Crystal record: SrCaRh2O2 (P-4m2)

This crystal was derived from CaRhN (P42/mmc) by replacing N by O, then making a 1 + 1 superlattice of Ca and Sr (001) planes (on the ordered crystal's own axes).

How was it computed?
Structure relaxed by r2SCAN in the program VASP. Relaxed separately: the machine-learned potential SevenNet-l3i5.

Computing times, on virtual CPUs of a shared Intel Xeon server
Method | k-points | One run
r2SCAN (VASP) | 10×10×6 | not given
r2SCAN (GPAW) | 10×10×6 | 4.5 min on 8 CPUs
LAK (VASP) | 10×10×6 | not given
TM (VASP) | 10×10×6 | not given
SevenNet-l3i5 | n/a | under 1 s on 1 CPU
PBEsol+DMFT (w2dynamics) | 10×10×6 | not given
One run is the wall time to compute the 6-atom cell from scratch, at fixed geometry with those k-points, plus any analysis of its bands, orbitals and charges, which differs between methods. DMFT's k-points and times are for primitive cells, which can have fewer atoms, and one run covers its bands and all the iterations of its loop.

The density of states is a broadened average over interpolated bands, and can be 20% or more from the value at the Fermi level itself.

What does the calculation predict?
Formation energy (eV/atom): r2SCAN gives −1.397, SevenNet-l3i5 gives −1.155
Volume per atom (Å³): r2SCAN gives 16.75, SevenNet-l3i5 gives 17.65
Density of states within 0.4 eV of E_F (states/eV per atom): r2SCAN gives 0.71

It has no band gap in r2SCAN, and the states at the Fermi level are mainly Rh d. Dynamical mean-field theory (PBEsol+DMFT in w2dynamics; U = 4.5 eV and J = 0.67 eV on Rh d; a static U of 8 eV on O p) describes the paramagnet at 600 K. Such results depend on U and J, and some true Mott insulators stay metals. The paramagnet is a Fermi liquid. It has a mass enhancement of 1.4 and no large unscreened d moment.

What is known of its stability?
At 0 K, SevenNet-l3i5 finds it unstable, with imaginary vibration at the zone centre (down to 38i cm⁻¹).

Where are the atoms?
Tetragonal, P-4m2 (No. 115), with a = 3.885 Å, c = 6.658 Å
O 2g (1/2, 0, 0.267)
Sr 1a (0, 0, 0)
Ca 1d (0, 0, 1/2)
Rh 2f (1/2, 1/2, 0.278)